Crystal record: Sb2Se2ICl (C2/m)

Sb2Se2ICl was built from SbSeCl (R-3m) by replacing 50% of the Cl by I in an ordered pattern.

Method
Structure relaxed by r2SCAN+D3(BJ) in our DFT code. Relaxed separately: the hybrid HSE06+D3(BJ) (our DFT code) and rVV10 (our DFT code).

Computing times, on virtual CPUs of a shared Intel Xeon server
Method | k-points | One run
r2SCAN+D3(BJ) (our DFT code) | 6×4×6 | 2.3 min on 2 CPUs
rVV10 (our DFT code) | 6×4×6 | 1.9 min on 2 CPUs
r2SCAN+rVV10 (our DFT code) | 6×4×6 | 3.7 min on 4 CPUs
DD-RSH-CAM (VASP) | 4×2×4 | not given
HSE06+D3(BJ) (our DFT code) | 4×3×4 | 2.9 min on 4 CPUs
One run is the wall time to compute the 12-atom cell from scratch, at fixed geometry with those k-points, plus any analysis of its bands, orbitals and charges, which differs between methods. One run of DD-RSH-CAM (VASP) leaves out the run for its permittivity. Semilocal runs correct the energies, forces and stresses of HSE06+D3(BJ) (our DFT code) for a coarse k-mesh, and a single run's time leaves them out.

Spin-orbit coupling is left out of the properties listed below, though the crystal holds I and Sb. The formation energy's elemental references include the I2 molecule. HSE06+D3(BJ) (our DFT code): In tests on layered crystals, this functional made a layer's own lattice about 1% too small, and put the layers about 3% too close. The HSE06+D3(BJ) k-mesh is coarse, which can put its gap about 0.05 eV off.

Structure
The crystal is monoclinic (C2/m). Its primitive cell in extended XYZ format, in Å:
12
Lattice="2.0329 -3.5212 0 6.0229 3.4773 -0.3135 -2.4813 0.9149 13.1134" pbc="T T T"
I -0.72 -0.415 7.929
I 2.266 1.308 5.028
Cl 3.384 -0.394 8.282
Cl 6.218 1.243 4.361
Se 4.082 2.357 1.25
Se 2.083 -1.145 1.401
Se 1.497 -1.483 11.556
Se 3.487 2.013 11.394
Sb 0.116 0.067 2.938
Sb 4.16 0.055 2.847
Sb 5.442 0.795 9.797
Sb 1.431 0.826 10.019

Properties
Method | Band gap (eV) | Formation energy (eV/atom) | Volume per atom (Å³) | Bulk modulus (GPa)
r2SCAN+D3(BJ) | 0.85 | −0.521 | 30.72 | n/a
HSE06+D3(BJ) | 0.90 | −0.499 | 28.94 | n/a
rVV10 | 0.40 | −0.548 | 31.34 | 27

In r2SCAN+D3(BJ) the gap is direct in this ordered cell; the valence edge is mainly Se p; the conduction edge is mainly Sb p. The hybrid DD-RSH-CAM in the program VASP disagrees on the band gap, giving 1.36 eV. BEEF-vdW in the program VASP disagrees on the volume per atom, giving 34.23 Å³.

Stability
At 0 K, r2SCAN+D3(BJ) finds no imaginary vibration at the zone centre.